Relaxed structures: La2Ni2Ga

Films of La2Ni2Ga were cut with (010) or (100) faces. Each has the bulk's composition, and bare surfaces. Indices refer to the conventional cell of the ordered crystal (C2/c). The in-plane lattice was held at the bulk's, and all atoms relaxed.

La2Ni2Ga (C2/c), relaxed in PBEsol:
{"group": "C2/c", "cell": {"a": 9.401, "b": 5.494, "c": 7.885, "beta": 104.83}, "sites": [["Ga", "4e", 0, 0.3564, 0.75], ["La", "8f", 0.1468, 0.1538, 0.1477], ["Ni", "8f", 0.1333, 0.3652, 0.5028]]}

La2Ni2Ga (C2/c), relaxed in r2SCAN+rVV10:
{"group": "C2/c", "cell": {"a": 9.447, "b": 5.537, "c": 7.969, "beta": 105.1}, "sites": [["Ga", "4e", 0, 0.3549, 0.75], ["La", "8f", 0.1464, 0.1561, 0.148], ["Ni", "8f", 0.1328, 0.3665, 0.502]]}

The (010) surface of La2Ni2Ga (C2/c), 11.0 Å film, relaxed in r2SCAN:
40
Lattice="8.0082 -0.0168 0 -2.4633 9.1818 0 0 0 22.9306" pbc="T T F"
La 2.121 2.965 6.545
La -0.58 6.209 6.545
Ga 2.002 -0.004 6.77
Ni -0.077 1.024 7.02
Ni 1.617 8.149 7.02
La 5.932 3.147 7.898
La 3.617 6.01 7.898
Ga 6.006 -0.013 8.114
Ni 3.742 1.256 8.083
Ni 5.807 7.9 8.083
Ni 3.023 3.453 9.181
Ga 0.77 4.587 9.156
Ni -1.482 5.72 9.181
La 0.772 1.414 9.423
La 0.769 7.759 9.423
Ga 4.774 4.578 10.642
Ni 7.042 3.407 10.67
Ni 2.507 5.75 10.67
La 4.809 1.374 10.913
La 4.74 7.783 10.913
La 1.968 3.2 12.018
La -0.427 5.973 12.018
Ga 2.002 -0.004 12.288
Ni -0.266 1.167 12.26
Ni 1.806 8.006 12.26
La 6.005 3.16 13.508
La 3.544 5.997 13.508
Ni 3.754 1.121 13.749
Ni 5.795 8.036 13.749
Ga 6.006 -0.013 13.775
Ni 3.034 3.318 14.847
Ga 0.77 4.587 14.816
Ni -1.493 5.856 14.847
La 0.844 1.427 15.032
La 0.696 7.746 15.032
Ni 6.853 3.55 15.911
Ni 2.696 5.607 15.911
Ga 4.774 4.578 16.161
La 4.655 1.61 16.385
La 4.894 7.547 16.385

The (010) surface of La2Ni2Ga (C2/c), 11.0 Å film, relaxed in PBEsol:
40
Lattice="7.8851 0.0001 0 -2.4063 9.0884 0 0 0 22.9306" pbc="T T F"
La 2.062 2.962 6.606
La -0.526 6.126 6.606
Ga 1.971 0 6.79
Ni -0.08 1.072 7.055
Ni 1.616 8.017 7.055
La 5.859 3.144 7.965
La 3.562 5.944 7.965
Ga 5.914 0 8.143
Ni 3.696 1.236 8.107
Ni 5.725 7.852 8.107
Ni 2.999 3.393 9.203
Ga 0.768 4.544 9.185
Ni -1.462 5.696 9.203
La 0.786 1.391 9.459
La 0.75 7.697 9.459
Ni 6.951 3.359 10.697
Ga 4.711 4.544 10.671
Ni 2.471 5.73 10.697
La 4.733 1.358 10.917
La 4.688 7.731 10.917
La 1.949 3.187 12.013
La -0.413 5.902 12.013
Ni -0.269 1.186 12.234
Ni 1.805 7.903 12.234
Ga 1.971 0 12.26
La 5.896 3.153 13.471
La 3.526 5.935 13.471
Ga 5.914 0 13.746
Ni 3.683 1.152 13.727
Ni 5.738 7.937 13.727
Ni 2.986 3.308 14.824
Ga 0.768 4.544 14.787
Ni -1.45 5.78 14.824
La 0.823 1.4 14.965
La 0.713 7.689 14.965
Ni 6.762 3.473 15.876
Ni 2.659 5.616 15.876
Ga 4.711 4.544 16.14
La 4.62 1.582 16.324
La 4.801 7.506 16.324

The (010) surface of La2Ni2Ga (C2/c), 11.0 Å film, relaxed in r2SCAN+rVV10:
40
Lattice="7.9691 -0.0123 0 -2.4463 9.1245 0 0 0 22.9306" pbc="T T F"
La 2.111 2.959 6.552
La -0.573 6.159 6.552
Ga 1.992 -0.003 6.771
Ni -0.081 1.028 7.025
Ni 1.619 8.091 7.025
La 5.908 3.136 7.914
La 3.599 5.97 7.914
Ga 5.977 -0.009 8.132
Ni 3.726 1.246 8.095
Ni 5.782 7.86 8.095
Ni 3.015 3.43 9.195
Ga 0.769 4.559 9.16
Ni -1.477 5.689 9.195
La 0.776 1.403 9.432
La 0.762 7.716 9.432
Ni 7.016 3.381 10.679
Ga 4.754 4.553 10.655
Ni 2.491 5.725 10.679
La 4.784 1.364 10.917
La 4.724 7.742 10.917
La 1.962 3.186 12.013
La -0.424 5.932 12.013
Ga 1.992 -0.003 12.276
Ni -0.27 1.169 12.252
Ni 1.808 7.95 12.252
La 5.97 3.147 13.499
La 3.538 5.959 13.499
Ni 3.731 1.12 13.736
Ni 5.777 7.986 13.736
Ga 5.977 -0.009 13.77
Ni 3.02 3.304 14.836
Ga 0.769 4.559 14.798
Ni -1.482 5.814 14.836
La 0.838 1.414 15.017
La 0.7 7.704 15.017
Ni 6.827 3.522 15.906
Ni 2.68 5.584 15.906
Ga 4.754 4.553 16.159
La 4.635 1.591 16.378
La 4.873 7.515 16.378

The (100) surface of La2Ni2Ga (C2/c), 13.6 Å film, relaxed in r2SCAN:
30
Lattice="8.0082 0 0 0 5.565 0 0 0 24.7508" pbc="T T F"
La 1.95 1.617 6.252
La 5.954 3.948 6.252
Ni 5.003 0.784 6.952
Ni 0.999 4.781 6.952
Ga 7.269 0.779 7.759
Ga 3.265 4.786 7.759
Ni 1.53 0.838 8.984
Ni 5.534 4.727 8.984
La 4.373 1.973 9.11
La 0.369 3.592 9.11
La 7.276 0.839 11.015
La 3.272 4.726 11.015
Ni 2.162 2.072 11.193
Ni 6.166 3.493 11.193
Ga 4.446 2.005 12.375
Ga 0.442 3.56 12.375
Ni 6.73 2.072 13.558
Ni 2.726 3.493 13.558
La 1.616 0.839 13.735
La 5.62 4.726 13.735
La 4.519 1.973 15.641
La 0.515 3.592 15.641
Ni 7.362 0.838 15.767
Ni 3.358 4.727 15.767
Ga 1.623 0.779 16.992
Ga 5.627 4.786 16.992
Ni 3.889 0.784 17.799
Ni 7.893 4.781 17.799
La 6.942 1.617 18.498
La 2.938 3.948 18.498

The (100) surface of La2Ni2Ga (C2/c), 13.6 Å film, relaxed in PBEsol:
30
Lattice="7.8851 0 0 0 5.4937 0 0 0 24.7508" pbc="T T F"
La 1.948 1.671 6.348
La 5.89 3.823 6.348
Ni 4.882 0.798 6.961
Ni 0.939 4.696 6.961
Ga 7.143 0.798 7.784
Ga 3.201 4.695 7.784
Ni 1.512 0.822 9.012
Ni 5.455 4.671 9.012
La 4.321 1.948 9.161
La 0.378 3.546 9.161
La 7.173 0.814 11.021
La 3.231 4.679 11.021
Ni 2.129 2.026 11.193
Ni 6.071 3.467 11.193
Ga 4.378 1.978 12.375
Ga 0.435 3.516 12.375
Ni 6.626 2.026 13.558
Ni 2.684 3.467 13.558
La 1.582 0.814 13.73
La 5.525 4.679 13.73
La 4.434 1.948 15.59
La 0.492 3.546 15.59
Ni 7.243 0.822 15.739
Ni 3.301 4.671 15.739
Ga 1.612 0.798 16.967
Ga 5.555 4.695 16.967
Ni 3.874 0.798 17.789
Ni 7.816 4.696 17.789
La 6.808 1.671 18.403
La 2.865 3.823 18.403

The (100) surface of La2Ni2Ga (C2/c), 13.6 Å film, relaxed in r2SCAN+rVV10:
30
Lattice="7.9692 0 0 0 5.537 0 0 0 24.7508" pbc="T T F"
La 1.948 1.625 6.274
La 5.932 3.912 6.274
Ni 4.974 0.787 6.971
Ni 0.989 4.75 6.971
Ga 7.234 0.782 7.778
Ga 3.249 4.755 7.778
Ni 1.524 0.83 9.001
Ni 5.508 4.707 9.001
La 4.353 1.963 9.133
La 0.369 3.574 9.133
La 7.244 0.829 11.021
La 3.259 4.708 11.021
Ni 2.151 2.06 11.2
Ni 6.136 3.477 11.2
Ga 4.424 1.99 12.375
Ga 0.44 3.547 12.375
Ni 6.698 2.06 13.55
Ni 2.713 3.477 13.55
La 1.605 0.829 13.73
La 5.589 4.708 13.73
La 4.495 1.963 15.618
La 0.511 3.574 15.618
Ni 7.325 0.83 15.75
Ni 3.34 4.707 15.75
Ga 1.615 0.782 16.973
Ga 5.6 4.755 16.973
Ni 3.875 0.787 17.78
Ni 7.859 4.75 17.78
La 6.901 1.625 18.477
La 2.916 3.912 18.477
